Relaxed structures: Ga2Al2AsSb3

Biaxial strain was applied to Ga2Al2AsSb3 in the (11-20) plane. Positive strain is tensile. Indices refer to the conventional cell of the ordered crystal (P3m1). The atoms and the rest of the lattice relaxed, so that the only stress is the imposed one.

Ga2Al2AsSb3 (P3m1), relaxed in vdW-DF3-opt2 (Quantum ESPRESSO):
{"group": "P3m1", "cell": {"a": 4.273, "c": 14.113}, "sites": [["Al", "1a", 0, 0, 0.2469], ["Al", "1c", "2/3", "1/3", 0.5041], ["As", "1a", 0, 0, 0.9373], ["Ga", "1a", 0, 0, 0.761], ["Ga", "1c", "2/3", "1/3", 0.9903], ["Sb", "1a", 0, 0, 0.4367], ["Sb", "1c", "2/3", "1/3", 0.1801], ["Sb", "1c", "2/3", "1/3", 0.6938]]}

Ga2Al2AsSb3 (P3m1), relaxed in LDA (VASP):
{"group": "P3m1", "cell": {"a": 4.22, "c": 13.944}, "sites": [["Al", "1a", 0, 0, 0.2462], ["Al", "1c", "2/3", "1/3", 0.505], ["As", "1a", 0, 0, 0.9375], ["Ga", "1a", 0, 0, 0.7619], ["Ga", "1c", "2/3", "1/3", 0.9893], ["Sb", "1a", 0, 0, 0.4366], ["Sb", "1c", "2/3", "1/3", 0.1784], ["Sb", "1c", "2/3", "1/3", 0.6954]]}

Ga2Al2AsSb3 (P3m1), relaxed in r2SCAN+SOC (our DFT code):
{"group": "P3m1", "cell": {"a": 4.261, "c": 14.07}, "sites": [["Al", "1a", 0, 0, 0.2465], ["Al", "1c", "2/3", "1/3", 0.5044], ["As", "1a", 0, 0, 0.9371], ["Ga", "1a", 0, 0, 0.7614], ["Ga", "1c", "2/3", "1/3", 0.9899], ["Sb", "1a", 0, 0, 0.4368], ["Sb", "1c", "2/3", "1/3", 0.1796], ["Sb", "1c", "2/3", "1/3", 0.6945]]}

Ga2Al2AsSb3 (P3m1), relaxed in HSE06 (our DFT code):
{"group": "P3m1", "cell": {"a": 4.263, "c": 14.061}, "sites": [["Al", "1a", 0, 0, 0.2469], ["Al", "1c", "2/3", "1/3", 0.504], ["As", "1a", 0, 0, 0.9371], ["Ga", "1a", 0, 0, 0.7608], ["Ga", "1c", "2/3", "1/3", 0.9903], ["Sb", "1a", 0, 0, 0.4369], ["Sb", "1c", "2/3", "1/3", 0.1802], ["Sb", "1c", "2/3", "1/3", 0.6941]]}

Ga2Al2AsSb3 (P3m1), -2% biaxial strain in the (11-20) plane, relaxed in r2SCAN (our DFT code):
{"group": "Cm", "cell": {"a": 7.233, "b": 4.318, "c": 13.791, "beta": 90.0}, "sites": [["Al", "2a", 0.167, 0.5, 0.5037], ["Al", "2a", 0.4986, 0.5, 0.246], ["As", "2a", 0.0046, 0, 0.938], ["Ga", "2a", 0.1689, 0.5, 0.9894], ["Ga", "2a", 0.4998, 0.5, 0.7609], ["Sb", "2a", 0.0048, 0, 0.4373], ["Sb", "2a", 0.1608, 0.5, 0.1801], ["Sb", "2a", 0.1622, 0.5, 0.6949]]}

Ga2Al2AsSb3 (P3m1), -2% biaxial strain in the (11-20) plane, relaxed in PBEsol (our DFT code):
{"group": "Cm", "cell": {"a": 7.21, "b": 4.311, "c": 13.743, "beta": 90.0}, "sites": [["Al", "2a", 0.1675, 0.5, 0.5038], ["Al", "2a", 0.4977, 0.5, 0.2458], ["As", "2a", 0.0056, 0, 0.9385], ["Ga", "2a", 0.1695, 0.5, 0.9889], ["Ga", "2a", 0.4996, 0.5, 0.761], ["Sb", "2a", 0.0057, 0, 0.4372], ["Sb", "2a", 0.1595, 0.5, 0.1798], ["Sb", "2a", 0.1616, 0.5, 0.6952]]}

Ga2Al2AsSb3 (P3m1), -2% biaxial strain in the (11-20) plane, relaxed in HSE06 (our DFT code):
{"group": "Cm", "cell": {"a": 7.235, "b": 4.319, "c": 13.78, "beta": 90.0}, "sites": [["Al", "2a", 0.167, 0.5, 0.5034], ["Al", "2a", 0.4988, 0.5, 0.2462], ["As", "2a", 0.0043, 0, 0.9381], ["Ga", "2a", 0.1687, 0.5, 0.9896], ["Ga", "2a", 0.4998, 0.5, 0.7604], ["Sb", "2a", 0.0048, 0, 0.4374], ["Sb", "2a", 0.161, 0.5, 0.1806], ["Sb", "2a", 0.1623, 0.5, 0.6945]]}

Ga2Al2AsSb3 (P3m1), -2% biaxial strain in the (11-20) plane, relaxed in LDA (CP2K):
{"group": "Cm", "cell": {"a": 7.148, "b": 4.27, "c": 13.63, "beta": 90.0}, "sites": [["Al", "2a", 0.1671, 0.5, 0.5036], ["Al", "2a", 0.4982, 0.5, 0.2459], ["As", "2a", 0.0049, 0, 0.9384], ["Ga", "2a", 0, 0, 0.7606], ["Ga", "2a", 0.1688, 0.5, 0.9894], ["Sb", "2a", 0.005, 0, 0.4373], ["Sb", "2a", 0.1604, 0.5, 0.1802], ["Sb", "2a", 0.1622, 0.5, 0.6948]]}

Ga2Al2AsSb3 (P3m1), -1% biaxial strain in the (11-20) plane, relaxed in r2SCAN (our DFT code):
{"group": "Cm", "cell": {"a": 7.307, "b": 4.288, "c": 13.931, "beta": 90.0}, "sites": [["Al", "2a", 0.1666, 0.5, 0.5041], ["Al", "2a", 0.4996, 0.5, 0.2463], ["As", "2a", 0.002, 0, 0.9375], ["Ga", "2a", 0, 0, 0.7611], ["Ga", "2a", 0.1676, 0.5, 0.9897], ["Sb", "2a", 0.002, 0, 0.437], ["Sb", "2a", 0.1642, 0.5, 0.1798], ["Sb", "2a", 0.1647, 0.5, 0.6947]]}

Ga2Al2AsSb3 (P3m1), -1% biaxial strain in the (11-20) plane, relaxed in PBEsol (our DFT code):
{"group": "Cm", "cell": {"a": 7.284, "b": 4.278, "c": 13.883, "beta": 90.0}, "sites": [["Al", "2a", 0.1666, 0.5, 0.5042], ["Al", "2a", 0.4993, 0.5, 0.2462], ["As", "2a", 0.0024, 0, 0.938], ["Ga", "2a", 0.0001, 0, 0.7613], ["Ga", "2a", 0.1678, 0.5, 0.9892], ["Sb", "2a", 0.0023, 0, 0.4369], ["Sb", "2a", 0.1637, 0.5, 0.1794], ["Sb", "2a", 0.1645, 0.5, 0.6949]]}

Ga2Al2AsSb3 (P3m1), -1% biaxial strain in the (11-20) plane, relaxed in HSE06 (our DFT code):
{"group": "Cm", "cell": {"a": 7.309, "b": 4.289, "c": 13.92, "beta": 90.0}, "sites": [["Al", "2a", 0.1666, 0.5, 0.5037], ["Al", "2a", 0.4997, 0.5, 0.2466], ["As", "2a", 0.0019, 0, 0.9375], ["Ga", "2a", 0.1675, 0.5, 0.99], ["Ga", "2a", 0.5, 0.5, 0.7606], ["Sb", "2a", 0.002, 0, 0.4371], ["Sb", "2a", 0.1643, 0.5, 0.1804], ["Sb", "2a", 0.1647, 0.5, 0.6943]]}

Ga2Al2AsSb3 (P3m1), -1% biaxial strain in the (11-20) plane, relaxed in LDA (CP2K):
{"group": "Cm", "cell": {"a": 7.221, "b": 4.239, "c": 13.769, "beta": 90.0}, "sites": [["Al", "2a", 0.1665, 0.5, 0.504], ["Al", "2a", 0.4994, 0.5, 0.2462], ["As", "2a", 0.0023, 0, 0.9379], ["Ga", "2a", 0.0002, 0, 0.7609], ["Ga", "2a", 0.1677, 0.5, 0.9897], ["Sb", "2a", 0.002, 0, 0.437], ["Sb", "2a", 0.164, 0.5, 0.1799], ["Sb", "2a", 0.1647, 0.5, 0.6946]]}

Ga2Al2AsSb3 (P3m1), +1% biaxial strain in the (11-20) plane, relaxed in r2SCAN (our DFT code):
{"group": "Cm", "cell": {"a": 7.455, "b": 4.237, "c": 14.213, "beta": 90.0}, "sites": [["Al", "2a", 0.3331, 0, 0.4954], ["Al", "2a", 0.4999, 0.5, 0.7532], ["As", "2a", 0.0016, 0, 0.0634], ["Ga", "2a", 0.0001, 0, 0.2385], ["Ga", "2a", 0.3341, 0, 0.0097], ["Sb", "2a", 0.0016, 0, 0.5634], ["Sb", "2a", 0.3313, 0, 0.8205], ["Sb", "2a", 0.3316, 0, 0.3057]]}

Ga2Al2AsSb3 (P3m1), +1% biaxial strain in the (11-20) plane, relaxed in PBEsol (our DFT code):
{"group": "Cm", "cell": {"a": 7.431, "b": 4.221, "c": 14.164, "beta": 90.0}, "sites": [["Al", "2a", 0.3329, 0, 0.4952], ["Al", "2a", 0.4999, 0.5, 0.7532], ["As", "2a", 0.0018, 0, 0.0629], ["Ga", "2a", 0.0002, 0, 0.2382], ["Ga", "2a", 0.3341, 0, 0.0102], ["Sb", "2a", 0.0017, 0, 0.5635], ["Sb", "2a", 0.3312, 0, 0.821], ["Sb", "2a", 0.3315, 0, 0.3055]]}

Ga2Al2AsSb3 (P3m1), +1% biaxial strain in the (11-20) plane, relaxed in HSE06 (our DFT code):
{"group": "Cm", "cell": {"a": 7.457, "b": 4.239, "c": 14.201, "beta": 90.0}, "sites": [["Al", "2a", 0.3331, 0, 0.4957], ["Al", "2a", 0.4999, 0.5, 0.7529], ["As", "2a", 0.0015, 0, 0.0633], ["Ga", "2a", 0, 0, 0.239], ["Ga", "2a", 0.3341, 0, 0.0095], ["Sb", "2a", 0.0016, 0, 0.5633], ["Sb", "2a", 0.3315, 0, 0.82], ["Sb", "2a", 0.3316, 0, 0.3061]]}

Ga2Al2AsSb3 (P3m1), +1% biaxial strain in the (11-20) plane, relaxed in LDA (CP2K):
{"group": "Cm", "cell": {"a": 7.367, "b": 4.186, "c": 14.047, "beta": 90.0}, "sites": [["Al", "2a", 0.3329, 0, 0.4954], ["Al", "2a", 0.4998, 0.5, 0.7532], ["As", "2a", 0.0018, 0, 0.063], ["Ga", "2a", 0.0003, 0, 0.2386], ["Ga", "2a", 0.3341, 0, 0.0098], ["Sb", "2a", 0.0015, 0, 0.5634], ["Sb", "2a", 0.3312, 0, 0.8205], ["Sb", "2a", 0.3316, 0, 0.3058]]}

Ga2Al2AsSb3 (P3m1), +2% biaxial strain in the (11-20) plane, relaxed in r2SCAN (our DFT code):
{"group": "Cm", "cell": {"a": 7.529, "b": 4.216, "c": 14.353, "beta": 90.0}, "sites": [["Al", "2a", 0, 0, 0.753], ["Al", "2a", 0.3328, 0, 0.4952], ["As", "2a", 0.0028, 0, 0.0637], ["Ga", "2a", 0.0001, 0, 0.2383], ["Ga", "2a", 0.3348, 0, 0.0096], ["Sb", "2a", 0.003, 0, 0.5635], ["Sb", "2a", 0.3299, 0, 0.8207], ["Sb", "2a", 0.33, 0, 0.3058]]}

Ga2Al2AsSb3 (P3m1), +2% biaxial strain in the (11-20) plane, relaxed in PBEsol (our DFT code):
{"group": "Cm", "cell": {"a": 7.505, "b": 4.198, "c": 14.304, "beta": 90.0}, "sites": [["Al", "2a", 0.3326, 0, 0.495], ["Al", "2a", 0.4999, 0.5, 0.753], ["As", "2a", 0.0033, 0, 0.0633], ["Ga", "2a", 0.0003, 0, 0.2381], ["Ga", "2a", 0.3348, 0, 0.0099], ["Sb", "2a", 0.0031, 0, 0.5637], ["Sb", "2a", 0.3295, 0, 0.8211], ["Sb", "2a", 0.3299, 0, 0.3057]]}

Ga2Al2AsSb3 (P3m1), +2% biaxial strain in the (11-20) plane, relaxed in vdW-DF3-opt2 (Quantum ESPRESSO):
{"group": "Cm", "cell": {"a": 7.549, "b": 4.225, "c": 14.395, "beta": 90.0}, "sites": [["Al", "2a", 0.3327, 0, 0.4955], ["Al", "2a", 0.4997, 0.5, 0.7526], ["As", "2a", 0.0034, 0, 0.0635], ["Ga", "2a", 0.0002, 0, 0.2387], ["Ga", "2a", 0.335, 0, 0.0092], ["Sb", "2a", 0.0031, 0, 0.5636], ["Sb", "2a", 0.3294, 0, 0.8201], ["Sb", "2a", 0.3298, 0, 0.3066]]}

Ga2Al2AsSb3 (P3m1), +2% biaxial strain in the (11-20) plane, relaxed in LDA (VASP):
{"group": "Cm", "cell": {"a": 7.455, "b": 4.169, "c": 14.224, "beta": 90.0}, "sites": [["Al", "2a", 0.0002, 0, 0.7533], ["Al", "2a", 0.3325, 0, 0.4945], ["As", "2a", 0.003, 0, 0.0634], ["Ga", "2a", 0.0004, 0, 0.2377], ["Ga", "2a", 0.3345, 0, 0.0102], ["Sb", "2a", 0.0031, 0, 0.5638], ["Sb", "2a", 0.3296, 0, 0.822], ["Sb", "2a", 0.33, 0, 0.305]]}

Ga2Al2AsSb3 (P3m1), +2% biaxial strain in the (11-20) plane, relaxed in r2SCAN+SOC (our DFT code):
{"group": "Cm", "cell": {"a": 7.528, "b": 4.217, "c": 14.351, "beta": 90.0}, "sites": [["Al", "2a", 0, 0, 0.753], ["Al", "2a", 0.3328, 0, 0.4952], ["As", "2a", 0.0028, 0, 0.0636], ["Ga", "2a", 0.3348, 0, 0.0097], ["Ga", "2a", 0.5, 0.5, 0.2382], ["Sb", "2a", 0.003, 0, 0.5635], ["Sb", "2a", 0.3299, 0, 0.8207], ["Sb", "2a", 0.3301, 0, 0.3058]]}

Ga2Al2AsSb3 (P3m1), +2% biaxial strain in the (11-20) plane, relaxed in HSE06 (our DFT code):
{"group": "Cm", "cell": {"a": 7.531, "b": 4.218, "c": 14.342, "beta": 90.0}, "sites": [["Al", "2a", 0.0001, 0, 0.7527], ["Al", "2a", 0.3328, 0, 0.4955], ["As", "2a", 0.0028, 0, 0.0636], ["Ga", "2a", 0, 0, 0.2388], ["Ga", "2a", 0.3347, 0, 0.0093], ["Sb", "2a", 0.0029, 0, 0.5634], ["Sb", "2a", 0.33, 0, 0.8201], ["Sb", "2a", 0.3301, 0, 0.3063]]}

Ga2Al2AsSb3 (P3m1), +2% biaxial strain in the (11-20) plane, other dimensions held, relaxed in r2SCAN (our DFT code):
{"group": "Cm", "cell": {"a": 7.529, "b": 4.261, "c": 14.353, "beta": 90.0}, "sites": [["Al", "2a", 0.333, 0, 0.4955], ["Al", "2a", 0.5, 0.5, 0.7531], ["As", "2a", 0.0018, 0, 0.0637], ["Ga", "2a", 0, 0, 0.2386], ["Ga", "2a", 0.3344, 0, 0.0096], ["Sb", "2a", 0.0019, 0, 0.5633], ["Sb", "2a", 0.3311, 0, 0.8203], ["Sb", "2a", 0.3312, 0, 0.3057]]}

Ga2Al2AsSb3 (P3m1), +2% biaxial strain in the (11-20) plane, other dimensions held, relaxed in PBEsol (our DFT code):
{"group": "Cm", "cell": {"a": 7.505, "b": 4.248, "c": 14.304, "beta": 90.0}, "sites": [["Al", "2a", 0.3328, 0, 0.4953], ["Al", "2a", 0.5, 0.5, 0.7532], ["As", "2a", 0.002, 0, 0.0633], ["Ga", "2a", 0.0002, 0, 0.2384], ["Ga", "2a", 0.3343, 0, 0.01], ["Sb", "2a", 0.0019, 0, 0.5634], ["Sb", "2a", 0.331, 0, 0.8207], ["Sb", "2a", 0.3312, 0, 0.3056]]}

Ga2Al2AsSb3 (P3m1), +2% biaxial strain in the (11-20) plane, other dimensions held, relaxed in HSE06 (our DFT code):
{"group": "Cm", "cell": {"a": 7.531, "b": 4.263, "c": 14.342, "beta": 90.0}, "sites": [["Al", "2a", 0, 0, 0.7529], ["Al", "2a", 0.3329, 0, 0.4958], ["As", "2a", 0.0018, 0, 0.0636], ["Ga", "2a", 0, 0, 0.2391], ["Ga", "2a", 0.3343, 0, 0.0094], ["Sb", "2a", 0.0019, 0, 0.5632], ["Sb", "2a", 0.3312, 0, 0.8198], ["Sb", "2a", 0.3312, 0, 0.3062]]}

Ga2Al2AsSb3 (P3m1), +2% biaxial strain in the (11-20) plane, other dimensions held, relaxed in LDA (CP2K):
{"group": "Cm", "cell": {"a": 7.44, "b": 4.211, "c": 14.186, "beta": 90.0}, "sites": [["Al", "2a", 0.3328, 0, 0.4955], ["Al", "2a", 0.4999, 0.5, 0.7532], ["As", "2a", 0.0021, 0, 0.0633], ["Ga", "2a", 0.0003, 0, 0.2387], ["Ga", "2a", 0.3343, 0, 0.0096], ["Sb", "2a", 0.0018, 0, 0.5633], ["Sb", "2a", 0.331, 0, 0.8203], ["Sb", "2a", 0.3313, 0, 0.3058]]}
